Relaxed structures: HfWB2

In HfWB2, every W atom was replaced by V, Ta or Re. Each began in the structure of HfWB2, and the atoms and the lattice relaxed within its symmetry.

HfWB2 (Amm2), relaxed in optB88-vdW (VASP):
{"group": "Amm2", "cell": {"a": 3.162, "b": 3.288, "c": 8.855}, "sites": [["B", "2a", 0, 0, 0.2913], ["B", "2b", 0.5, 0, 0.4015], ["Hf", "2a", 0, 0, 0.0009], ["W", "2b", 0.5, 0, 0.7101]]}

HfWB2 (Amm2), relaxed in MS-B86bl (VASP):
{"group": "Amm2", "cell": {"a": 3.154, "b": 3.271, "c": 8.794}, "sites": [["B", "2a", 0, 0, 0.2907], ["B", "2b", 0.5, 0, 0.4026], ["Hf", "2a", 0, 0, 0.0005], ["W", "2b", 0.5, 0, 0.71]]}

HfWB2 (Amm2), relaxed in rev-vdW-DF2 (CP2K):
{"group": "Amm2", "cell": {"a": 3.156, "b": 3.271, "c": 8.826}, "sites": [["B", "2a", 0, 0, 0.2908], ["B", "2b", 0.5, 0, 0.402], ["Hf", "2a", 0, 0, 0.0004], ["W", "2b", 0.5, 0, 0.7105]]}

HfVB2 (Amm2), relaxed in PBEsol (our DFT code):
{"group": "Amm2", "cell": {"a": 3.064, "b": 3.226, "c": 8.743}, "sites": [["B", "2a", 0, 0, 0.2892], ["B", "2b", 0.5, 0, 0.3956], ["Hf", "2a", 0, 0, 0.0037], ["V", "2b", 0.5, 0, 0.7154]]}

HfVB2 (Amm2), relaxed in optB88-vdW (VASP):
{"group": "Amm2", "cell": {"a": 3.079, "b": 3.261, "c": 8.827}, "sites": [["B", "2a", 0, 0, 0.29], ["B", "2b", 0.5, 0, 0.3944], ["Hf", "2a", 0, 0, 0.0044], ["V", "2b", 0.5, 0, 0.7149]]}

HfVB2 (Amm2), relaxed in MS-B86bl (VASP):
{"group": "Amm2", "cell": {"a": 3.081, "b": 3.255, "c": 8.775}, "sites": [["B", "2a", 0, 0, 0.2891], ["B", "2b", 0.5, 0, 0.3965], ["Hf", "2a", 0, 0, 0.0035], ["V", "2b", 0.5, 0, 0.7148]]}

HfVB2 (Amm2), relaxed in rev-vdW-DF2 (CP2K):
{"group": "Amm2", "cell": {"a": 3.078, "b": 3.251, "c": 8.79}, "sites": [["B", "2a", 0, 0, 0.2895], ["B", "2b", 0.5, 0, 0.3955], ["Hf", "2a", 0, 0, 0.0038], ["V", "2b", 0.5, 0, 0.715]]}

HfTaB2 (Amm2), relaxed in r2SCAN (our DFT code):
{"group": "Amm2", "cell": {"a": 3.158, "b": 3.374, "c": 9.015}, "sites": [["B", "2a", 0, 0, 0.2922], ["B", "2b", 0.5, 0, 0.4024], ["Hf", "2a", 0, 0, 0.9987], ["Ta", "2b", 0.5, 0, 0.7105]]}

HfTaB2 (Amm2), relaxed in PBEsol (our DFT code):
{"group": "Amm2", "cell": {"a": 3.148, "b": 3.358, "c": 8.949}, "sites": [["B", "2a", 0, 0, 0.2917], ["B", "2b", 0.5, 0, 0.4033], ["Hf", "2a", 0, 0, 0.9985], ["Ta", "2b", 0.5, 0, 0.7103]]}

HfTaB2 (Amm2), relaxed in optB88-vdW (VASP):
{"group": "Amm2", "cell": {"a": 3.162, "b": 3.391, "c": 9.045}, "sites": [["B", "2a", 0, 0, 0.2926], ["B", "2b", 0.5, 0, 0.4021], ["Hf", "2a", 0, 0, 0.9991], ["Ta", "2b", 0.5, 0, 0.71]]}

HfTaB2 (Amm2), relaxed in MS-B86bl (VASP):
{"group": "Amm2", "cell": {"a": 3.156, "b": 3.377, "c": 8.98}, "sites": [["B", "2a", 0, 0, 0.2916], ["B", "2b", 0.5, 0, 0.4033], ["Hf", "2a", 0, 0, 0.9985], ["Ta", "2b", 0.5, 0, 0.7103]]}

HfTaB2 (Amm2), relaxed in rev-vdW-DF2 (CP2K):
{"group": "Amm2", "cell": {"a": 3.158, "b": 3.374, "c": 9.011}, "sites": [["B", "2a", 0, 0, 0.2918], ["B", "2b", 0.5, 0, 0.4027], ["Hf", "2a", 0, 0, 0.9988], ["Ta", "2b", 0.5, 0, 0.7105]]}

HfReB2 (Amm2), unstable to distortion according to a learned potential, relaxed in PBEsol (our DFT code):
{"group": "Amm2", "cell": {"a": 3.11, "b": 3.26, "c": 8.64}, "sites": [["B", "2a", 0, 0, 0.2913], ["B", "2b", 0.5, 0, 0.4032], ["Hf", "2a", 0, 0, 0.9992], ["Re", "2b", 0.5, 0, 0.7101]]}

HfReB2 (Amm2), unstable to distortion according to a learned potential, relaxed in rev-vdW-DF2 (CP2K):
{"group": "Amm2", "cell": {"a": 3.118, "b": 3.286, "c": 8.672}, "sites": [["B", "2a", 0, 0, 0.2917], ["B", "2b", 0.5, 0, 0.403], ["Hf", "2a", 0, 0, 0.9993], ["Re", "2b", 0.5, 0, 0.7098]]}
